Relaxed structures: Sc3GaAl2N6

In Sc3GaAl2N6, every Ga atom was replaced by B or In. Each began in the structure of Sc3GaAl2N6, and the atoms and the lattice relaxed within its symmetry.

Sc3BAl2N6 (Amm2), unstable to distortion according to a learned potential, relaxed in PBEsol (Quantum ESPRESSO):
{"group": "Amm2", "cell": {"a": 4.43, "b": 3.331, "c": 17.933}, "sites": [["Al", "2a", 0, 0, 0.1146], ["Al", "2b", 0.5, 0, 0.2286], ["B", "2b", 0.5, 0, 0.877], ["N", "2a", 0, 0, 0.217], ["N", "2a", 0, 0, 0.561], ["N", "2a", 0, 0, 0.8866], ["N", "2b", 0.5, 0, 0.1227], ["N", "2b", 0.5, 0, 0.4251], ["N", "2b", 0.5, 0, 0.7902], ["Sc", "2a", 0, 0, 0.4415], ["Sc", "2a", 0, 0, 0.7794], ["Sc", "2b", 0.5, 0, 0.5563]]}

Sc3InAl2N6 (Amm2), unstable to distortion according to a learned potential, relaxed in PBEsol (Quantum ESPRESSO):
{"group": "Amm2", "cell": {"a": 4.446, "b": 3.51, "c": 18.888}, "sites": [["Al", "2a", 0, 0, 0.1144], ["Al", "2b", 0.5, 0, 0.2183], ["In", "2b", 0.5, 0, 0.8835], ["N", "2a", 0, 0, 0.2143], ["N", "2a", 0, 0, 0.5643], ["N", "2a", 0, 0, 0.8854], ["N", "2b", 0.5, 0, 0.1196], ["N", "2b", 0.5, 0, 0.4521], ["N", "2b", 0.5, 0, 0.7654], ["Sc", "2a", 0, 0, 0.4484], ["Sc", "2a", 0, 0, 0.7709], ["Sc", "2b", 0.5, 0, 0.5634]]}

Sc3InAl2N6 (Amm2), held on the lattice of Sc3GaAl2N6, relaxed in r2SCAN (VASP):
{"group": "Amm2", "cell": {"a": 4.433, "b": 3.464, "c": 18.547}, "sites": [["Al", "2a", 0, 0, 0.1143], ["Al", "2b", 0.5, 0, 0.2185], ["In", "2b", 0.5, 0, 0.883], ["N", "2a", 0, 0, 0.2139], ["N", "2a", 0, 0, 0.5653], ["N", "2a", 0, 0, 0.8854], ["N", "2b", 0.5, 0, 0.1201], ["N", "2b", 0.5, 0, 0.4514], ["N", "2b", 0.5, 0, 0.765], ["Sc", "2a", 0, 0, 0.4488], ["Sc", "2a", 0, 0, 0.7708], ["Sc", "2b", 0.5, 0, 0.5636]]}

Sc3InAl2N6 (Amm2), held on the lattice of Sc3GaAl2N6, relaxed in PBEsol (Quantum ESPRESSO):
{"group": "Amm2", "cell": {"a": 4.398, "b": 3.456, "c": 18.472}, "sites": [["Al", "2a", 0, 0, 0.8862], ["Al", "2b", 0.5, 0, 0.7812], ["In", "2b", 0.5, 0, 0.1168], ["N", "2a", 0, 0, 0.1145], ["N", "2a", 0, 0, 0.4357], ["N", "2a", 0, 0, 0.7855], ["N", "2b", 0.5, 0, 0.2347], ["N", "2b", 0.5, 0, 0.5481], ["N", "2b", 0.5, 0, 0.8805], ["Sc", "2a", 0, 0, 0.2288], ["Sc", "2a", 0, 0, 0.5515], ["Sc", "2b", 0.5, 0, 0.4366]]}
